Relaxed structures: CuIF6

The Cu and I atoms of CuIF6 were arranged in different patterns on the sites that they share. All patterns used one cell of 24 atoms with 6 of these sites, and the atoms and the lattice relaxed.

CuIF6 (R-3), relaxed in r2SCAN (VASP):
{"group": "R-3", "cell": {"a": 5.788, "c": 14.247}, "sites": [["Cu", "3a", 0, 0, 0], ["F", "18f", 0.0014, 0.5223, 0.2497], ["I", "3b", 0, 0, 0.5]]}

CuIF6 (R-3), relaxed in PBEsol (Quantum ESPRESSO):
{"group": "R-3", "cell": {"a": 5.792, "c": 14.234}, "sites": [["Cu", "3a", 0, 0, 0], ["F", "18f", 0.0004, 0.5191, 0.7499], ["I", "3b", 0, 0, 0.5]]}

CuIF6 (P3m1), unstable to distortion according to a learned potential, relaxed in PBEsol (Quantum ESPRESSO):
{"group": "P3m1", "cell": {"a": 5.699, "c": 15.218}, "sites": [["Cu", "1b", "1/3", "2/3", 0.5281], ["Cu", "1b", "1/3", "2/3", 0.9775], ["Cu", "1c", "2/3", "1/3", 0.6484], ["F", "3d", 0.004, 0.502, 0.5916], ["F", "3d", 0.0111, 0.5056, 0.0482], ["F", "3d", 0.1691, 0.3383, 0.8932], ["F", "3d", 0.1742, 0.3484, 0.4396], ["F", "3d", 0.3127, 0.1563, 0.2884], ["F", "3d", 0.3301, 0.165, 0.7416], ["I", "1a", 0, 0, 0.3673], ["I", "1a", 0, 0, 0.8167], ["I", "1c", "2/3", "1/3", 0.1409]]}
